Relaxed structures: IrAl2

In IrAl2, one Al atom in 16 was replaced by Fe, Zn or Sn. All runs used one cell of 24 atoms, in which the atoms and the lattice relaxed.

IrAl2 (P4/mmm), relaxed in r2SCAN+rVV10 (VASP):
{"group": "P4/mmm", "cell": {"a": 4.251, "c": 2.798}, "sites": [["Al", "2f", 0, 0.5, 0], ["Ir", "1b", 0, 0, 0.5]]}

IrAl2 (P4/mmm), relaxed in rev-vdW-DF2 (CP2K):
{"group": "P4/mmm", "cell": {"a": 4.282, "c": 2.813}, "sites": [["Al", "2f", 0, 0.5, 0], ["Ir", "1b", 0, 0, 0.5]]}

Fe substituting for Al in IrAl2 (P4/mmm), 1 in 16, spin-polarized, relaxed in PBE (VASP):
{"group": "Immm", "cell": {"a": 8.539, "b": 8.583, "c": 11.243}, "sites": [["Al", "2a", 0, 0, 0], ["Al", "2b", 0, 0.5, 0.5], ["Al", "2c", 0, 0, 0.5], ["Al", "4i", 0, 0, 0.2485], ["Al", "4j", 0, 0.5, 0.2458], ["Al", "8k", 0.25, 0.25, 0.25], ["Al", "8n", 0.247, 0.2757, 0], ["Fe", "2d", 0, 0.5, 0], ["Ir", "8l", 0, 0.2477, 0.1255], ["Ir", "8l", 0, 0.25, 0.3753]]}

Zn substituting for Al in IrAl2 (P4/mmm), 1 in 16, relaxed in PBE (VASP):
{"group": "Immm", "cell": {"a": 8.556, "b": 8.606, "c": 11.253}, "sites": [["Al", "2a", 0, 0, 0], ["Al", "2b", 0, 0.5, 0.5], ["Al", "2c", 0, 0, 0.5], ["Al", "4i", 0, 0, 0.2503], ["Al", "4j", 0, 0.5, 0.2476], ["Al", "8k", 0.25, 0.25, 0.25], ["Al", "8n", 0.2486, 0.251, 0], ["Ir", "8l", 0, 0.2454, 0.1258], ["Ir", "8l", 0, 0.2502, 0.3756], ["Zn", "2d", 0, 0.5, 0]]}

Sn substituting for Al in IrAl2 (P4/mmm), 1 in 16, relaxed in PBE (VASP):
{"group": "Imm2", "cell": {"a": 8.623, "b": 11.228, "c": 8.561}, "sites": [["Al", "2a", 0, 0, 0.3153], ["Al", "2b", 0, 0.5, 0.2695], ["Al", "2b", 0, 0.5, 0.7341], ["Al", "4c", 0.1717, 0.5, 0.0011], ["Al", "4c", 0.2287, 0, 0.0029], ["Al", "4d", 0, 0.2477, 0.2482], ["Al", "4d", 0, 0.2495, 0.7651], ["Al", "8e", 0.2448, 0.2482, 0.5036], ["Ir", "8e", 0.2453, 0.374, 0.2568], ["Ir", "8e", 0.2483, 0.375, 0.7505], ["Sn", "2a", 0, 0, 0.6371]]}

Sn substituting for Al in IrAl2 (P4/mmm), 1 in 16, relaxed in r2SCAN+rVV10 (VASP):
{"group": "Imm2", "cell": {"a": 8.544, "b": 11.18, "c": 8.493}, "sites": [["Al", "2a", 0, 0, 0.3167], ["Al", "2b", 0, 0.5, 0.2602], ["Al", "2b", 0, 0.5, 0.7425], ["Al", "4c", 0.1821, 0.5, 0.0007], ["Al", "4c", 0.233, 0, 0.0029], ["Al", "4d", 0, 0.2479, 0.2513], ["Al", "4d", 0, 0.2501, 0.761], ["Al", "8e", 0.2481, 0.2493, 0.5033], ["Ir", "8e", 0.2458, 0.3738, 0.2562], ["Ir", "8e", 0.2488, 0.3747, 0.7507], ["Sn", "2a", 0, 0, 0.6422]]}

Sn substituting for Al in IrAl2 (P4/mmm), 1 in 16, relaxed in rev-vdW-DF2 (CP2K):
{"group": "Imm2", "cell": {"a": 8.637, "b": 11.207, "c": 8.552}, "sites": [["Al", "2a", 0, 0, 0.3123], ["Al", "2b", 0, 0.5, 0.2722], ["Al", "2b", 0, 0.5, 0.7325], ["Al", "4c", 0.166, 0.5, 0.0015], ["Al", "4c", 0.2265, 0, 0.0029], ["Al", "4d", 0, 0.2476, 0.2506], ["Al", "4d", 0, 0.2492, 0.7641], ["Al", "8e", 0.2469, 0.2483, 0.5039], ["Ir", "8e", 0.2443, 0.3739, 0.2571], ["Ir", "8e", 0.248, 0.375, 0.7508], ["Sn", "2a", 0, 0, 0.6317]]}
